Relaxed structures: NaAgCuF4

Shear strain was applied to NaAgCuF4 between [010] and [001]. The strain is the decrease of the right angle between them, in hundredths of a radian. Indices refer to the conventional cell of the ordered crystal (Pc). Only the atoms relaxed in the strained cells.

NaAgCuF4 (Pc), +2.25% shear strain between [010] and [001], spin-polarized, relaxed in LDA (VASP):
14
Lattice="-0.0009 -0.0773 3.1919 9.4803 0.1064 0.0001 0.0625 5.5449 0.0047" pbc="T T T"
F 5.227 0.749 0.025
Cu 2.541 2.817 0.002
F 4.296 3.521 0.021
Cu 7.045 5.607 0.007
F 7.417 1.339 1.344
F 2.122 4.09 1.352
Ag 0.745 0.358 1.58
Na 5.383 2.335 1.628
Ag 8.735 3.167 1.573
Na 4.176 5.106 1.63
F 2.942 1.475 1.828
F 6.603 4.258 1.845
F 0.754 2.11 3.18
F 8.84 4.937 3.17

NaAgCuF4 (Pc), +4.5% shear strain between [010] and [001], spin-polarized, relaxed in LDA (VASP):
14
Lattice="-0.0018 -0.0773 3.1919 9.4803 0.2128 0.0002 0.1251 5.5449 0.0047" pbc="T T T"
F 5.233 0.804 0.029
Cu 2.579 2.862 0.002
F 4.334 3.576 0.019
Cu 7.111 5.669 0.007
F 7.429 1.402 1.341
F 2.169 4.135 1.355
Ag 0.726 0.389 1.586
Na 5.404 2.388 1.628
Ag 8.752 3.235 1.568
Na 4.233 5.158 1.631
F 2.966 1.527 1.82
F 6.648 4.318 1.852
F 0.798 2.134 3.187
F 8.909 5.014 3.163

NaAgCuF4 (Pc), +6.75% shear strain between [010] and [001], spin-polarized, relaxed in LDA (VASP):
14
Lattice="-0.0027 -0.0773 3.1919 9.4803 0.3192 0.0003 0.1876 5.5449 0.0047" pbc="T T T"
F 5.238 0.859 0.034
Cu 2.617 2.906 0.003
F 4.371 3.632 0.018
Cu 7.177 5.732 0.007
F 7.441 1.467 1.338
F 2.215 4.179 1.358
Ag 0.705 0.417 1.591
Na 5.422 2.441 1.63
Ag 8.771 3.305 1.56
Na 4.291 5.21 1.633
F 2.995 1.582 1.812
F 6.691 4.379 1.859
F 0.843 2.155 3.192
F 8.976 5.092 3.154
